Relaxed structures: Pb2SnSSe2

In Pb2SnSSe2, every Pb atom was replaced by Zn or Ge. Each began in the structure of Pb2SnSSe2, and the atoms and the lattice relaxed within its symmetry.

Pb2SnSSe2 (Imm2), relaxed in r2SCAN (our DFT code):
{"group": "Imm2", "cell": {"a": 4.277, "b": 6.059, "c": 12.938}, "sites": [["Pb", "2a", 0, 0, 0.3292], ["Pb", "2a", 0, 0, 0.9872], ["S", "2b", 0, 0.5, 0.3345], ["Se", "2b", 0, 0.5, 0.0124], ["Se", "2b", 0, 0.5, 0.6693], ["Sn", "2a", 0, 0, 0.6674]]}

Pb2SnSSe2 (Imm2), relaxed in PBEsol (our DFT code):
{"group": "Imm2", "cell": {"a": 4.229, "b": 5.988, "c": 12.7}, "sites": [["Pb", "2a", 0, 0, 0.334], ["Pb", "2a", 0, 0, 0.9919], ["S", "2b", 0, 0.5, 0.3284], ["Se", "2b", 0, 0.5, 0.0078], ["Se", "2b", 0, 0.5, 0.665], ["Sn", "2a", 0, 0, 0.6728]]}

Pb2SnSSe2 (Imm2), relaxed in optB88-vdW (VASP):
{"group": "Imm2", "cell": {"a": 4.296, "b": 6.082, "c": 12.899}, "sites": [["Pb", "2a", 0, 0, 0.3337], ["Pb", "2a", 0, 0, 0.992], ["S", "2b", 0, 0.5, 0.3296], ["Se", "2b", 0, 0.5, 0.007], ["Se", "2b", 0, 0.5, 0.6653], ["Sn", "2a", 0, 0, 0.6725]]}

Zn2SnSSe2 (Imm2), unstable to distortion according to a learned potential, relaxed in PBEsol (our DFT code):
{"group": "Imm2", "cell": {"a": 3.78, "b": 5.605, "c": 11.378}, "sites": [["S", "2b", 0, 0.5, 0.3516], ["Se", "2b", 0, 0.5, 0.6682], ["Se", "2b", 0, 0.5, 0.9845], ["Sn", "2a", 0, 0, 0.6738], ["Zn", "2a", 0, 0, 0.3313], ["Zn", "2a", 0, 0, 0.9906]]}

Zn2SnSSe2 (Imm2), unstable to distortion according to a learned potential, relaxed in optB88-vdW (VASP):
{"group": "Imm2", "cell": {"a": 3.845, "b": 5.732, "c": 11.6}, "sites": [["S", "2b", 0, 0.5, 0.352], ["Se", "2b", 0, 0.5, 0.6691], ["Se", "2b", 0, 0.5, 0.9848], ["Sn", "2a", 0, 0, 0.6734], ["Zn", "2a", 0, 0, 0.3315], ["Zn", "2a", 0, 0, 0.9892]]}

Ge2SnSSe2 (Imm2), unstable to distortion according to a learned potential, relaxed in PBEsol (our DFT code) (doubtful: it relaxed to a cell whose proportions differ from the given one's by over 8%):
{"group": "Imm2", "cell": {"a": 3.94, "b": 5.659, "c": 12.177}, "sites": [["Ge", "2a", 0, 0, 0.0029], ["Ge", "2a", 0, 0, 0.3408], ["S", "2b", 0, 0.5, 0.3361], ["Se", "2b", 0, 0.5, 0.6523], ["Se", "2b", 0, 0.5, 0.9848], ["Sn", "2a", 0, 0, 0.6831]]}

Ge2SnSSe2 (Imm2), unstable to distortion according to a learned potential, relaxed in optB88-vdW (VASP):
{"group": "Imm2", "cell": {"a": 4.007, "b": 5.788, "c": 12.616}, "sites": [["Ge", "2a", 0, 0, 0.0059], ["Ge", "2a", 0, 0, 0.3438], ["S", "2b", 0, 0.5, 0.3321], ["Se", "2b", 0, 0.5, 0.6498], ["Se", "2b", 0, 0.5, 0.9833], ["Sn", "2a", 0, 0, 0.6852]]}
